Relaxed structures: LaNi2Ga

In LaNi2Ga, every La atom was replaced by Ca or Ba. Each began in the structure of LaNi2Ga, and the atoms and the lattice relaxed within its symmetry.

LaNi2Ga (P63/mmc), relaxed in r2SCAN:
{"group": "P6_3/mmc", "cell": {"a": 4.185, "c": 9.604}, "sites": [["Ga", "2a", 0, 0, 0], ["La", "2c", "1/3", "2/3", 0.25], ["Ni", "4f", "1/3", "2/3", 0.5419]]}

LaNi2Ga (P63/mmc), relaxed in PBEsol:
{"group": "P6_3/mmc", "cell": {"a": 4.16, "c": 9.434}, "sites": [["Ga", "2a", 0, 0, 0], ["La", "2c", "1/3", "2/3", 0.25], ["Ni", "4f", "1/3", "2/3", 0.5448]]}

LaNi2Ga (P63/mmc), relaxed in HSE06:
{"group": "P6_3/mmc", "cell": {"a": 4.208, "c": 9.474}, "sites": [["Ga", "2a", 0, 0, 0], ["La", "2c", "1/3", "2/3", 0.25], ["Ni", "4f", "1/3", "2/3", 0.5457]]}

CaNi2Ga (P63/mmc), relaxed in PBEsol:
{"group": "P6_3/mmc", "cell": {"a": 4.08, "c": 9.647}, "sites": [["Ca", "2c", "1/3", "2/3", 0.25], ["Ga", "2a", 0, 0, 0], ["Ni", "4f", "1/3", "2/3", 0.5361]]}

CaNi2Ga (P63/mmc), relaxed in HSE06:
{"group": "P6_3/mmc", "cell": {"a": 4.102, "c": 9.799}, "sites": [["Ca", "2c", "1/3", "2/3", 0.25], ["Ga", "2a", 0, 0, 0], ["Ni", "4f", "1/3", "2/3", 0.5377]]}

BaNi2Ga (P63/mmc), relaxed in PBEsol:
{"group": "P6_3/mmc", "cell": {"a": 4.162, "c": 10.777}, "sites": [["Ba", "2c", "1/3", "2/3", 0.25], ["Ga", "2a", 0, 0, 0], ["Ni", "4f", "1/3", "2/3", 0.5247]]}

BaNi2Ga (P63/mmc), relaxed in HSE06:
{"group": "P6_3/mmc", "cell": {"a": 4.212, "c": 10.824}, "sites": [["Ba", "2c", "1/3", "2/3", 0.25], ["Ga", "2a", 0, 0, 0], ["Ni", "4f", "1/3", "2/3", 0.526]]}

CaNi2Ga (P63/mmc), held on the lattice of LaNi2Ga, relaxed in r2SCAN:
{"group": "P6_3/mmc", "cell": {"a": 4.185, "c": 9.604}, "sites": [["Ca", "2c", "1/3", "2/3", 0.25], ["Ga", "2a", 0, 0, 0], ["Ni", "4f", "1/3", "2/3", 0.5313]]}

CaNi2Ga (P63/mmc), held on the lattice of LaNi2Ga, relaxed in PBEsol:
{"group": "P6_3/mmc", "cell": {"a": 4.16, "c": 9.434}, "sites": [["Ca", "2c", "1/3", "2/3", 0.25], ["Ga", "2a", 0, 0, 0], ["Ni", "4f", "1/3", "2/3", 0.535]]}

CaNi2Ga (P63/mmc), held on the lattice of LaNi2Ga, relaxed in HSE06:
{"group": "P6_3/mmc", "cell": {"a": 4.21, "c": 9.461}, "sites": [["Ca", "2c", "1/3", "2/3", 0.25], ["Ga", "2a", 0, 0, 0], ["Ni", "4f", "1/3", "2/3", 0.5369]]}
